Relaxed structures: HfNb4MoN6

In HfNb4MoN6, one Hf atom in 4 was replaced by W or Bi. All runs used one cell of 48 atoms, in which the atoms and the lattice relaxed.

W substituting for Hf in HfNb4MoN6 (R3), 1 in 4, relaxed in r2SCAN:
{"group": "R3", "cell": {"a": 10.261, "c": 16.78}, "sites": [["Hf", "9b", 0.0004, 0.5006, 0.9167], ["Mo", "3a", 0, 0, 0.25], ["Mo", "9b", 0.1679, 0.8318, 0.5833], ["N", "9b", 0.0026, 0.3351, 0.5], ["N", "9b", 0.0029, 0.3353, 0.6666], ["N", "9b", 0.0034, 0.8344, 0.5001], ["N", "9b", 0.0034, 0.8349, 0.6665], ["N", "9b", 0.1623, 0.1618, 0.8356], ["N", "9b", 0.1626, 0.1619, 0.9978], ["N", "9b", 0.1678, 0.1651, 0.1667], ["N", "9b", 0.168, 0.1652, 0.3333], ["Nb", "3a", 0, 0, 0.5832], ["Nb", "9b", 0.0001, 0.1668, 0.7496], ["Nb", "9b", 0.0001, 0.1667, 0.4166], ["Nb", "9b", 0.0002, 0.6671, 0.4167], ["Nb", "9b", 0.0004, 0.1671, 0.0838], ["Nb", "9b", 0.0027, 0.501, 0.5833], ["W", "3a", 0, 0, 0.9168]]}

W substituting for Hf in HfNb4MoN6 (R3), 1 in 4, relaxed in PBEsol:
{"group": "R3", "cell": {"a": 10.225, "c": 16.56}, "sites": [["Hf", "9b", 0.0003, 0.5007, 0.9167], ["Mo", "3a", 0, 0, 0.25], ["Mo", "9b", 0.1678, 0.3357, 0.5833], ["N", "9b", 0.003, 0.3351, 0.4999], ["N", "9b", 0.0033, 0.3354, 0.6667], ["N", "9b", 0.0039, 0.8346, 0.4999], ["N", "9b", 0.004, 0.8352, 0.6667], ["N", "9b", 0.163, 0.162, 0.8354], ["N", "9b", 0.1633, 0.1621, 0.9981], ["N", "9b", 0.1673, 0.1643, 0.1666], ["N", "9b", 0.1676, 0.1645, 0.3333], ["Nb", "3a", 0, 0, 0.5831], ["Nb", "9b", 0.0001, 0.1667, 0.4166], ["Nb", "9b", 0.0001, 0.6669, 0.4167], ["Nb", "9b", 0.0006, 0.1672, 0.0839], ["Nb", "9b", 0.0027, 0.5009, 0.5833], ["Nb", "9b", 0.1666, 0.4999, 0.4162], ["W", "3a", 0, 0, 0.9168]]}

W substituting for Hf in HfNb4MoN6 (R3), 1 in 4, relaxed in HSE06:
{"group": "R3", "cell": {"a": 10.204, "c": 16.662}, "sites": [["Hf", "9b", 0.0004, 0.5006, 0.9167], ["Mo", "3a", 0, 0, 0.25], ["Mo", "9b", 0.1679, 0.8316, 0.5833], ["N", "9b", 0.0029, 0.3355, 0.4999], ["N", "9b", 0.0032, 0.3357, 0.6668], ["N", "9b", 0.0036, 0.8355, 0.6666], ["N", "9b", 0.0036, 0.835, 0.5], ["N", "9b", 0.1624, 0.1621, 0.8356], ["N", "9b", 0.1628, 0.1623, 0.9978], ["N", "9b", 0.1681, 0.1649, 0.1665], ["N", "9b", 0.1683, 0.6699, 0.0001], ["Nb", "3a", 0, 0, 0.5832], ["Nb", "9b", 0.0001, 0.1668, 0.4166], ["Nb", "9b", 0.0001, 0.6664, 0.0833], ["Nb", "9b", 0.0005, 0.1671, 0.0838], ["Nb", "9b", 0.0028, 0.5011, 0.5833], ["Nb", "9b", 0.1667, 0.4999, 0.4163], ["W", "3a", 0, 0, 0.9168]]}

Bi substituting for Hf in HfNb4MoN6 (R3), 1 in 4, relaxed in r2SCAN:
{"group": "R3", "cell": {"a": 10.349, "c": 16.853}, "sites": [["Bi", "3a", 0, 0, 0.9169], ["Hf", "9b", 0.1663, 0.3334, 0.25], ["Mo", "3a", 0, 0, 0.2497], ["Mo", "9b", 0.0041, 0.5022, 0.25], ["N", "9b", 0.0001, 0.3309, 0.9999], ["N", "9b", 0.0003, 0.8345, 0.6668], ["N", "9b", 0.0004, 0.8357, 0.5001], ["N", "9b", 0.0008, 0.3314, 0.8335], ["N", "9b", 0.1529, 0.6671, 0.6716], ["N", "9b", 0.1541, 0.6683, 0.4952], ["N", "9b", 0.1642, 0.1632, 0.3327], ["N", "9b", 0.1654, 0.165, 0.1669], ["Nb", "3a", 0, 0, 0.5834], ["Nb", "9b", 0, 0.1679, 0.7498], ["Nb", "9b", 0, 0.1669, 0.4166], ["Nb", "9b", 0.0004, 0.6707, 0.4167], ["Nb", "9b", 0.1659, 0.4989, 0.7502], ["Nb", "9b", 0.167, 0.8324, 0.9166]]}

Bi substituting for Hf in HfNb4MoN6 (R3), 1 in 4, relaxed in PBEsol:
{"group": "R3", "cell": {"a": 10.311, "c": 16.636}, "sites": [["Bi", "3a", 0, 0, 0.9169], ["Hf", "9b", 0.1665, 0.3333, 0.2501], ["Mo", "3a", 0, 0, 0.2495], ["Mo", "9b", 0.0044, 0.5021, 0.25], ["N", "9b", 0.0003, 0.331, 0.8333], ["N", "9b", 0.0011, 0.8347, 0.667], ["N", "9b", 0.0011, 0.8363, 0.5001], ["N", "9b", 0.0031, 0.3359, 0.6667], ["N", "9b", 0.1525, 0.6677, 0.6713], ["N", "9b", 0.1537, 0.669, 0.4954], ["N", "9b", 0.1634, 0.162, 0.3328], ["N", "9b", 0.1649, 0.1643, 0.1666], ["Nb", "3a", 0, 0, 0.5836], ["Nb", "9b", 0.0001, 0.1678, 0.75], ["Nb", "9b", 0.0004, 0.6714, 0.4167], ["Nb", "9b", 0.166, 0.499, 0.7501], ["Nb", "9b", 0.1663, 0.4996, 0.0833], ["Nb", "9b", 0.1673, 0.8325, 0.9165]]}

Bi substituting for Hf in HfNb4MoN6 (R3), 1 in 4, relaxed in HSE06:
{"group": "R3", "cell": {"a": 10.288, "c": 16.748}, "sites": [["Bi", "3a", 0, 0, 0.9169], ["Hf", "9b", 0, 0.4996, 0.9167], ["Mo", "3a", 0, 0, 0.2497], ["Mo", "9b", 0.0037, 0.502, 0.25], ["N", "9b", 0.0005, 0.3309, 0], ["N", "9b", 0.0005, 0.8349, 0.667], ["N", "9b", 0.0006, 0.836, 0.5], ["N", "9b", 0.0012, 0.3314, 0.8333], ["N", "9b", 0.1527, 0.6667, 0.6714], ["N", "9b", 0.1539, 0.6679, 0.4953], ["N", "9b", 0.1647, 0.1631, 0.3329], ["N", "9b", 0.1658, 0.1649, 0.1668], ["Nb", "3a", 0, 0, 0.5834], ["Nb", "9b", 0.0001, 0.1671, 0.4167], ["Nb", "9b", 0.0003, 0.6706, 0.4167], ["Nb", "9b", 0.1656, 0.4988, 0.4166], ["Nb", "9b", 0.1661, 0.499, 0.7501], ["Nb", "9b", 0.1669, 0.8326, 0.9166]]}
